Relaxed structures: Ga7AlP2As6

In Ga7AlP2As6, one Ga atom in 21 (site 6 of 7) was replaced by Si, Fe or Ge. All runs used one cell of 48 atoms, in which the atoms and the lattice relaxed.

Ga7AlP2As6 (R3m), relaxed in r2SCAN:
{"group": "R3m", "cell": {"a": 3.969, "c": 77.808}, "sites": [["Al", "3a", 0, 0, 0.3742], ["As", "3a", 0, 0, 0.0938], ["As", "3a", 0, 0, 0.3426], ["As", "3a", 0, 0, 0.4693], ["As", "3a", 0, 0, 0.5937], ["As", "3a", 0, 0, 0.7182], ["As", "3a", 0, 0, 0.8449], ["Ga", "3a", 0, 0, 0.1253], ["Ga", "3a", 0, 0, 0.2496], ["Ga", "3a", 0, 0, 0.5008], ["Ga", "3a", 0, 0, 0.6252], ["Ga", "3a", 0, 0, 0.7497], ["Ga", "3a", 0, 0, 0.8764], ["Ga", "3a", 0, 0, 0.9984], ["P", "3a", 0, 0, 0.2193], ["P", "3a", 0, 0, 0.9681]]}

Si substituting for Ga (site 6 of 7) in Ga7AlP2As6 (R3m), 1 in 21, relaxed in r2SCAN:
48
Lattice="-0.0059 6.8998 0.001 5.9725 -3.455 0.001 -1.9955 -1.1521 -25.835" pbc="T T T"
Ga 1.983 -1.156 -25.718
Ga -0.009 2.296 -25.712
Ga 3.97 2.293 -25.711
P 1.985 -1.155 -23.359
P -0.007 2.297 -23.355
P 3.973 2.294 -23.354
Ga 3.975 -2.306 -22.635
Ga 1.983 1.143 -22.635
Ga -0.011 4.596 -22.635
As 3.975 -2.305 -20.177
As 1.984 1.144 -20.177
As -0.011 4.596 -20.177
Ga -0.008 -0.004 -19.358
Ga 1.979 3.444 -19.357
Ga 3.972 -0.008 -19.348
P -0.005 -0.003 -16.988
P 3.975 -0.006 -16.974
P 1.982 3.445 -16.987
Ga 1.98 -1.158 -16.276
Ga -0.004 2.294 -16.276
Ga 3.972 2.298 -16.274
As 1.972 -1.163 -13.8
As 0.006 2.29 -13.799
As 3.973 2.308 -13.798
Ga 3.973 -2.284 -13.002
Ga 2.001 1.131 -13.002
Ga -0.032 4.584 -13.003
As 3.981 -2.246 -10.516
As 2.038 1.12 -10.516
As -0.051 4.573 -10.517
Ga 0 0 -9.684
Si 3.981 -0.003 -9.71
Ga 1.987 3.448 -9.683
As -0.003 -0.003 -7.258
As 3.978 -0.005 -7.324
As 1.983 3.447 -7.257
Ga 1.976 -1.16 -6.449
Ga 0 2.29 -6.447
Ga 3.97 2.303 -6.446
As 2.005 -1.143 -4.003
As -0.005 2.309 -4.001
As 3.984 2.289 -4
Al 3.985 -2.307 -3.168
Al 1.987 1.154 -3.168
Al 0.006 4.605 -3.167
As 3.983 -2.305 -0.721
As 1.988 1.15 -0.721
As 0 4.602 -0.72

Si substituting for Ga (site 6 of 7) in Ga7AlP2As6 (R3m), 1 in 21, relaxed in PBEsol (doubtful: it relaxed to a cell whose proportions differ from the given one's by over 8%):
48
Lattice="-0.0045 6.8862 0.0004 5.9614 -3.447 0.0004 -1.9884 -1.148 -25.8043" pbc="T T T"
Ga 1.981 -1.153 -25.68
Ga -0.007 2.292 -25.673
Ga 3.965 2.29 -25.672
P 1.984 -1.151 -23.326
P -0.004 2.293 -23.32
P 3.968 2.292 -23.32
Ga 3.97 -2.299 -22.608
Ga 1.983 1.143 -22.608
Ga -0.007 4.588 -22.608
As 3.971 -2.298 -20.154
As 1.984 1.144 -20.154
As -0.007 4.589 -20.154
Ga -0.004 -0.002 -19.335
Ga 3.969 -0.005 -19.324
Ga 1.98 3.439 -19.334
P -0.001 0 -16.971
P 3.973 -0.003 -16.956
P 1.984 3.441 -16.971
Ga 1.982 -1.152 -16.266
Ga 0.002 2.292 -16.265
Ga 3.97 2.298 -16.264
As 1.971 -1.158 -13.795
As 0.012 2.287 -13.794
As 3.97 2.309 -13.793
Ga 3.97 -2.275 -12.994
Ga 2.004 1.131 -12.994
Ga -0.028 4.577 -12.995
As 3.977 -2.242 -10.513
As 2.035 1.121 -10.513
As -0.044 4.567 -10.515
Ga 0.004 0.002 -9.673
Si 3.978 0 -9.701
Ga 1.988 3.444 -9.672
As 3.969 -0.005 -7.315
As -0.005 -0.003 -7.249
As 1.979 3.439 -7.249
Ga 1.973 -1.157 -6.439
Ga -0.001 2.286 -6.438
Ga 3.963 2.298 -6.437
As 2.001 -1.141 -3.997
As -0.007 2.304 -3.996
As 3.976 2.283 -3.996
Al 3.977 -2.304 -3.157
Al 1.982 1.152 -3.157
Al 0.007 4.596 -3.156
As 3.973 -2.302 -0.711
As 1.981 1.147 -0.711
As -0.002 4.591 -0.71

Fe substituting for Ga (site 6 of 7) in Ga7AlP2As6 (R3m), 1 in 21, spin-polarized, relaxed in r2SCAN:
48
Lattice="0 6.8736 0 5.9527 -3.4368 0 -1.9845 -1.1457 -25.9356" pbc="T T T"
Ga 1.984 -1.146 -25.816
Ga 0 2.291 -25.816
Ga 3.968 2.291 -25.816
P 1.984 -1.146 -23.455
P 0 2.291 -23.455
P 3.968 2.291 -23.455
Ga 3.968 -2.291 -22.713
Ga 1.984 1.146 -22.713
Ga 0 4.582 -22.713
As 3.968 -2.291 -20.26
As 1.984 1.146 -20.26
As 0 4.582 -20.26
Ga 0 0 -19.424
Ga 3.968 0 -19.425
Ga 1.984 3.437 -19.424
P 0 0 -17.061
P 3.969 0 -17.061
P 1.984 3.437 -17.061
Ga 1.984 -1.146 -16.319
Ga 0 2.291 -16.319
Ga 3.968 2.291 -16.319
As 1.987 -1.144 -13.865
As -0.003 2.293 -13.864
As 3.968 2.288 -13.864
Ga 3.968 -2.295 -13.03
Ga 1.981 1.147 -13.03
Ga 0.003 4.584 -13.03
As 3.968 -2.27 -10.58
As 2.003 1.135 -10.58
As -0.019 4.572 -10.58
Ga 0 0 -9.758
Ga 1.984 3.437 -9.758
Fe 3.968 0 -9.74
As 0 0 -7.304
As 3.968 0 -7.32
As 1.984 3.437 -7.304
Ga 1.987 -1.144 -6.467
Ga -0.003 2.293 -6.467
Ga 3.968 2.288 -6.467
As 1.983 -1.146 -4.01
As 0 2.291 -4.01
As 3.968 2.292 -4.01
Al 3.968 -2.29 -3.182
Al 1.985 1.145 -3.182
Al -0.001 4.582 -3.182
As 3.968 -2.291 -0.725
As 1.984 1.146 -0.725
As 0 4.582 -0.725

Fe substituting for Ga (site 6 of 7) in Ga7AlP2As6 (R3m), 1 in 21, spin-polarized, relaxed in PBEsol (doubtful: it relaxed to a cell whose proportions differ from the given one's by over 8%):
48
Lattice="-0.0007 6.85 -0.0007 5.932 -3.4256 -0.0007 -1.9726 -1.1389 -25.8987" pbc="T T T"
Ga 1.981 -1.14 -25.775
Ga 0.003 2.285 -25.774
Ga 3.958 2.285 -25.774
P 1.981 -1.14 -23.417
P 0.003 2.285 -23.416
P 3.958 2.285 -23.417
Ga 3.958 -2.281 -22.68
Ga 1.981 1.143 -22.68
Ga 0.003 4.569 -22.68
As 3.958 -2.281 -20.23
As 1.981 1.143 -20.23
As 0.003 4.569 -20.231
Ga 0.003 0.002 -19.391
Ga 3.959 0.002 -19.391
Ga 1.981 3.427 -19.392
P 0.004 0.002 -17.034
P 3.959 0.003 -17.033
P 1.981 3.427 -17.035
Ga 1.981 -1.14 -16.296
Ga 0.005 2.285 -16.294
Ga 3.958 2.287 -16.295
As 1.986 -1.137 -13.848
As 0.004 2.287 -13.844
As 3.96 2.284 -13.845
Ga 3.96 -2.282 -13.003
Ga 1.981 1.145 -13.003
Ga 0.009 4.572 -13.006
As 3.952 -2.189 -10.556
As 2.058 1.092 -10.556
As -0.071 4.526 -10.563
Ga -0.004 0.003 -9.758
Ga 1.977 3.42 -9.758
Fe 3.962 0.004 -9.718
As 3.954 -0.001 -7.364
As 0 -0.002 -7.304
As 1.975 3.425 -7.304
Ga 1.99 -1.134 -6.466
Ga -0.013 2.288 -6.468
Ga 3.952 2.269 -6.468
As 1.976 -1.143 -4.012
As -0.002 2.283 -4.014
As 3.953 2.282 -4.014
Al 3.953 -2.284 -3.177
Al 1.976 1.14 -3.177
Al -0.003 4.565 -3.177
As 3.954 -2.285 -0.72
As 1.976 1.141 -0.72
As -0.001 4.566 -0.72

Ge substituting for Ga (site 6 of 7) in Ga7AlP2As6 (R3m), 1 in 21, spin-polarized, relaxed in r2SCAN:
48
Lattice="-0.0011 6.8956 0.001 5.9712 -3.4488 0.001 -1.9963 -1.1525 -25.9822" pbc="T T T"
Ga 1.984 -1.153 -25.852
Ga -0.007 2.295 -25.853
Ga 3.974 2.294 -25.852
P 1.986 -1.152 -23.491
P -0.005 2.296 -23.493
P 3.975 2.295 -23.492
Ga 3.975 -2.303 -22.755
Ga 1.984 1.146 -22.755
Ga -0.006 4.594 -22.755
As 3.976 -2.303 -20.3
As 1.984 1.147 -20.3
As -0.005 4.594 -20.3
Ga -0.006 -0.003 -19.471
Ga 3.975 -0.004 -19.474
Ga 1.984 3.444 -19.47
P -0.004 -0.003 -17.103
P 3.976 -0.003 -17.108
P 1.985 3.445 -17.102
Ga 1.987 -1.151 -16.377
Ga -0.007 2.297 -16.377
Ga 3.975 2.293 -16.376
As 1.987 -1.152 -13.907
As -0.005 2.297 -13.907
As 3.976 2.295 -13.907
Ga 3.976 -2.302 -13.09
Ga 1.986 1.147 -13.09
Ga -0.005 4.595 -13.089
As 3.978 -2.347 -10.622
As 1.948 1.17 -10.622
As 0.038 4.619 -10.622
Ge 3.978 -0.002 -9.78
Ga -0.003 -0.001 -9.739
Ga 1.987 3.445 -9.738
As -0.002 -0.001 -7.294
As 3.98 -0.001 -7.273
As 1.988 3.447 -7.293
Ga 1.979 -1.156 -6.453
Ga 0.007 2.292 -6.452
Ga 3.978 2.308 -6.451
As 1.991 -1.149 -3.998
As 0 2.299 -3.997
As 3.981 2.298 -3.996
Al 3.981 -2.299 -3.166
Al 1.991 1.149 -3.166
Al -0.001 4.597 -3.166
As 3.981 -2.299 -0.713
As 1.991 1.149 -0.713
As 0 4.597 -0.713

Ge substituting for Ga (site 6 of 7) in Ga7AlP2As6 (R3m), 1 in 21, spin-polarized, relaxed in PBEsol (doubtful: it relaxed to a cell whose proportions differ from the given one's by over 8%):
48
Lattice="0.001 6.8856 0.0006 5.9636 -3.4419 0.0006 -1.9923 -1.1503 -25.9258" pbc="T T T"
Ga 1.982 -1.151 -25.787
Ga -0.005 2.292 -25.787
Ga 3.971 2.293 -25.786
P 1.984 -1.149 -23.432
P -0.003 2.293 -23.432
P 3.973 2.294 -23.431
Ga 3.972 -2.297 -22.705
Ga 1.984 1.146 -22.705
Ga -0.003 4.588 -22.705
As 3.973 -2.297 -20.254
As 1.985 1.146 -20.254
As -0.002 4.589 -20.254
Ga -0.003 -0.002 -19.429
Ga 3.974 -0.001 -19.43
Ga 1.986 3.441 -19.428
P -0.001 -0.001 -17.066
P 3.975 0 -17.068
P 1.987 3.442 -17.066
Ga 1.987 -1.148 -16.356
Ga -0.002 2.295 -16.354
Ga 3.975 2.294 -16.354
As 1.985 -1.149 -13.887
As 0.002 2.294 -13.885
As 3.976 2.298 -13.884
Ga 3.975 -2.29 -13.072
Ga 1.992 1.145 -13.072
Ga -0.003 4.588 -13.073
As 3.972 -2.329 -10.603
As 1.957 1.162 -10.603
As 0.034 4.61 -10.606
Ge 3.979 0.002 -9.758
Ga -0.001 0.001 -9.717
Ga 1.989 3.442 -9.716
As -0.004 -0.002 -7.278
As 3.972 -0.002 -7.267
As 1.984 3.441 -7.277
Ga 1.974 -1.156 -6.439
Ga 0.006 2.287 -6.439
Ga 3.972 2.305 -6.439
As 1.988 -1.147 -3.99
As -0.003 2.296 -3.99
As 3.975 2.293 -3.99
Al 3.974 -2.296 -3.152
Al 1.986 1.148 -3.152
Al 0 4.59 -3.152
As 3.974 -2.296 -0.702
As 1.986 1.147 -0.702
As 0 4.59 -0.702
